Relaxed structures: Pt5CoSi2Ge

Biaxial strain was applied to Pt5CoSi2Ge in the (001) plane. Positive strain is tensile. Indices refer to the conventional cell of the ordered crystal (Pm). The atoms and the rest of the lattice relaxed, so that the only stress is the imposed one.

Pt5CoSi2Ge (Pm), -1% biaxial strain in the (001) plane, spin-polarized, relaxed in PBEsol (VASP):
{"group": "Pm", "cell": {"a": 6.253, "b": 3.562, "c": 6.43, "beta": 118.71}, "sites": [["Co", "1a", 0.7476, 0, 0.9982], ["Ge", "1a", 0.6722, 0, 0.3169], ["Pt", "1a", 0.2681, 0, 0.2722], ["Pt", "1a", 0.9989, 0, 0.7313], ["Pt", "1b", 0.3902, 0.5, 0.9854], ["Pt", "1b", 0.5945, 0.5, 0.64], ["Pt", "1b", 0.9856, 0.5, 0.3747], ["Si", "1a", 0.3513, 0, 0.6821], ["Si", "1b", 0.9916, 0.5, 0.9992]]}

Pt5CoSi2Ge (Pm), +1% biaxial strain in the (001) plane, spin-polarized, relaxed in PBEsol (VASP):
{"group": "Pm", "cell": {"a": 6.328, "b": 3.634, "c": 6.379, "beta": 119.59}, "sites": [["Co", "1a", 0.9985, 0, 0.7517], ["Ge", "1a", 0.3151, 0, 0.6677], ["Pt", "1a", 0.2724, 0, 0.2669], ["Pt", "1a", 0.7332, 0, 0.0024], ["Pt", "1b", 0.3712, 0.5, 0.9805], ["Pt", "1b", 0.6418, 0.5, 0.5934], ["Pt", "1b", 0.9841, 0.5, 0.3908], ["Si", "1a", 0.6862, 0, 0.3535], ["Si", "1b", 0.9975, 0.5, 0.993]]}

Pt5CoSi2Ge (Pm), +2% biaxial strain in the (001) plane, spin-polarized, relaxed in PBEsol (VASP):
{"group": "Pm", "cell": {"a": 6.28, "b": 3.67, "c": 6.361, "beta": 118.73}, "sites": [["Co", "1a", 0.2447, 0, 0.2461], ["Ge", "1a", 0.6482, 0, 0.3343], ["Pt", "1a", 0.0057, 0, 0.7335], ["Pt", "1a", 0.7298, 0, 0.9959], ["Pt", "1b", 0.0505, 0.5, 0.408], ["Pt", "1b", 0.391, 0.5, 0.0209], ["Pt", "1b", 0.5931, 0.5, 0.6092], ["Si", "1a", 0.334, 0, 0.6452], ["Si", "1b", 0.003, 0.5, 0.0069]]}

Pt5CoSi2Ge (Pm), +2% biaxial strain in the (001) plane, other dimensions held, spin-polarized, relaxed in PBEsol (VASP):
{"group": "Pm", "cell": {"a": 6.407, "b": 3.67, "c": 6.442, "beta": 119.61}, "sites": [["Co", "1a", 0.9988, 0, 0.7546], ["Ge", "1a", 0.3136, 0, 0.6676], ["Pt", "1a", 0.2763, 0, 0.2697], ["Pt", "1a", 0.7301, 0, 0.0024], ["Pt", "1b", 0.3639, 0.5, 0.975], ["Pt", "1b", 0.6485, 0.5, 0.5931], ["Pt", "1b", 0.984, 0.5, 0.3871], ["Si", "1a", 0.6881, 0, 0.3547], ["Si", "1b", 0.9969, 0.5, 0.9957]]}
